Mg3PtAu2 (P4/mmm)

The starting structure is a calculated one from the Alexandria database (agm003436106).

Method
r2SCAN: meta-GGA DFT (our DFT code), gave the structure
PBEsol: plane-wave DFT (our DFT code), relaxed for itself
PET-MAD-S 1.6: machine-learned potential, relaxed for itself

Computing times, on virtual CPUs of a shared AMD EPYC server
Method | k-points | One run
r2SCAN (our DFT code) | 12×12×4 | 42 s on 1 CPU
r2SCAN (VASP) | 12×12×4 | not given
PBEsol (our DFT code) | 12×12×4 | 34 s on 1 CPU
r2SCAN+SOC (our DFT code) | 12×12×4 | 60 s on 2 CPUs
r2SCAN-L (VASP) | 12×12×4 | not given
HSE06 (our DFT code) | 11×11×4 | 42 s on 6 CPUs
HSE12s (our DFT code) | 11×11×4 | 42 s on 6 CPUs
PET-MAD-S 1.6 | n/a | under 1 s on 1 CPU
One run is the wall time to compute the 6-atom cell from scratch, at fixed geometry with those k-points, plus any analysis of its bands, orbitals and charges, which differs between methods.

The density of states is a broadened average over interpolated bands, and can be 20% or more from the value at the Fermi level itself.

Properties
Property | Method and value
Formation energy (eV/atom) | r2SCAN gives −0.702, PBEsol gives −0.661, PET-MAD-S 1.6 gives −0.703
Volume per atom (Å³) | r2SCAN gives 16.80, PBEsol gives 16.62, PET-MAD-S 1.6 gives 16.87
Bulk modulus (GPa) | PBEsol gives 104, PET-MAD-S 1.6 gives 86
Density of states at E_F (states/eV per atom) | r2SCAN gives 0.30, PBEsol gives 0.32
Shear modulus (GPa) | PBEsol gives 37, PET-MAD-S 1.6 gives 24
Highest phonon at Γ (cm⁻¹) | PBEsol gives 298, PET-MAD-S 1.6 gives 293

It has no band gap in r2SCAN. It has none in HSE06 or HSE12s either. The force field EAM has no result, as its cell changes shape by over a third as it relaxes.

Stability
At 0 K, PBEsol finds no imaginary vibration at the zone centre.

Structure
The crystal is tetragonal (P4/mmm). Its primitive cell in fractional coordinates:
a, b, c = 3.189, 3.189, 9.914 Å; α, β, γ = 90°, 90°, 90°
Mg 0 0 0
Mg 0 0 0.3448
Mg 0 0 0.6552
Pt 0.5 0.5 0.5
Au 0.5 0.5 0.1733
Au 0.5 0.5 0.8267